Relaxed structures: ZrCuSiP

One point defect at a time was put into ZrCuSiP: P vacancy; Zr vacancy; P interstitial. The perfect cell has 32 atoms. Its lattice was held, and the atoms relaxed.

A neutral P vacancy in ZrCuSiP (P4/nmm), 32-atom cell, relaxed in PBEsol (GPAW):
{"group": "I4mm", "cell": {"a": 7.126, "c": 18.717}, "sites": [["Cu", "8d", 0, 0.2443, 0.4962], ["Cu", "8d", 0, 0.2501, 0.0012], ["P", "2a", 0, 0, 0.9122], ["P", "4b", 0, 0.5, 0.4146], ["P", "8c", 0.2487, 0.2487, 0.5845], ["Si", "8d", 0, 0.2493, 0.2522], ["Si", "8d", 0, 0.2501, 0.7504], ["Zr", "2a", 0, 0, 0.1355], ["Zr", "2a", 0, 0, 0.6329], ["Zr", "4b", 0, 0.5, 0.1355], ["Zr", "8c", 0.2441, 0.2441, 0.8667]]}

A neutral Zr vacancy in ZrCuSiP (P4/nmm), 32-atom cell, relaxed in PBEsol (GPAW):
{"group": "I4mm", "cell": {"a": 7.126, "c": 18.717}, "sites": [["Cu", "8d", 0, 0.249, 0.0003], ["Cu", "8d", 0, 0.2498, 0.5023], ["P", "2a", 0, 0, 0.4161], ["P", "2a", 0, 0, 0.9136], ["P", "4b", 0, 0.5, 0.4146], ["P", "8c", 0.2473, 0.2473, 0.5869], ["Si", "8d", 0, 0.246, 0.7477], ["Si", "8d", 0, 0.251, 0.2496], ["Zr", "2a", 0, 0, 0.1311], ["Zr", "4b", 0, 0.5, 0.1325], ["Zr", "8c", 0.2497, 0.2497, 0.8659]]}

A neutral P interstitial in ZrCuSiP (P4/nmm), 32-atom cell, relaxed in PBEsol (GPAW):
33
Lattice="0 7.1261 0 -7.1261 0 0 3.5631 3.5631 9.3587" pbc="T T T"
Si -5.459 1.813 0.12
Si -3.703 3.563 0.115
Si -0.068 3.563 0.095
Si -5.459 5.313 0.12
Si -1.858 1.965 0.175
Si -1.858 5.161 0.175
P -3.885 7.126 0.197
Si 0.04 7.126 0.186
Zr -1.926 7.126 2.162
Zr -5.462 3.563 2.26
Zr -1.904 3.563 2.314
Zr -5.472 7.126 2.305
P -0.138 1.762 3.144
P -0.138 5.364 3.144
P -3.668 1.767 3.151
P -3.668 5.359 3.151
Cu -3.598 3.563 4.728
Cu -0.159 3.563 4.738
Cu 1.671 5.41 4.73
Cu 1.671 8.842 4.73
Cu -1.884 5.369 4.781
Cu -3.649 7.126 4.788
Cu -0.124 7.126 4.792
Cu -1.884 8.883 4.781
P 1.697 3.563 6.073
P -1.879 3.563 6.406
P -1.872 7.126 6.404
P 1.675 7.126 6.43
Zr -3.632 5.364 7.316
Zr -3.632 8.888 7.316
Zr -0.116 5.343 7.356
Zr -0.116 8.909 7.356
Si 1.668 3.563 8.286
